Computed properties of Ni4BC (P-3m1)

Ni4BC was built from Pt2B (P63/mmc) by replacing Pt by Ni, then making a 2 + 2 superlattice of B and C (0001) planes.

r2SCAN: meta-GGA DFT (our DFT code), gave the structure
HSE06: hybrid DFT (our DFT code), at the r2SCAN geometry
PBEsol: plane-wave DFT (our DFT code), relaxed for itself
SevenNet-0: machine-learned potential, relaxed for itself

Computing times, on virtual CPUs of a shared AMD EPYC server
Method | k-points | One run
r2SCAN (our DFT code) | 16×16×2 | 88 s on 1 CPU
r2SCAN (VASP) | 16×16×2 | not given
PBEsol (our DFT code) | 16×16×2 | 52 s on 1 CPU
v2-sregTM (VASP) | 16×16×2 | not given
r2SCAN (our DFT code, second run) | 16×16×2 | 2.1 min on 1 CPU
HSE06 (our DFT code) | 15×15×2 | 2.2 min on 8 CPUs
HSEsol (our DFT code) | 15×15×2 | 1.8 min on 8 CPUs
SevenNet-0 | n/a | under 1 s on 1 CPU
One run is the wall time to compute the 12-atom cell from scratch, at fixed geometry with those k-points, plus any analysis of its bands, orbitals and charges, which differs between methods.

The properties listed below are for a state with no moment on Ni. The formation energy's elemental references include diamond-cubic C. HSE06 tends to make a metal's bands too wide and its moments too large, so a GGA is often nearer to measurement. The density of states is a broadened average over interpolated bands, and can be 20% or more from the value at the Fermi level itself.

Trigonal, P-3m1 (No. 164), with a = 2.641 Å, c = 18.127 Å
C 2d (1/3, 2/3, 0.1225)
B 2d (2/3, 1/3, 0.3723)
Ni 2d (2/3, 1/3, 0.0575), 2d (1/3, 2/3, 0.4433), 2d (2/3, 1/3, 0.1867), 2d (1/3, 2/3, 0.3013)

Property | Method and value
Formation energy (eV/atom) | r2SCAN gives 0.096, PBEsol gives 0.043, SevenNet-0 gives 0.161
Volume per atom (Å³) | r2SCAN gives 9.12, PBEsol gives 9.00, SevenNet-0 gives 9.44
Bulk modulus (GPa) | SevenNet-0 gives 158
Density of states within 0.4 eV of E_F (states/eV per atom) | r2SCAN gives 0.44, HSE06 gives 0.30, PBEsol gives 0.48

It has no band gap in r2SCAN, and the states at the Fermi level are mainly Ni d. It has none in HSE06 or HSEsol either.

At 0 K, SevenNet-0 finds no imaginary vibration at the zone centre. In r2SCAN it is unstable against its elements.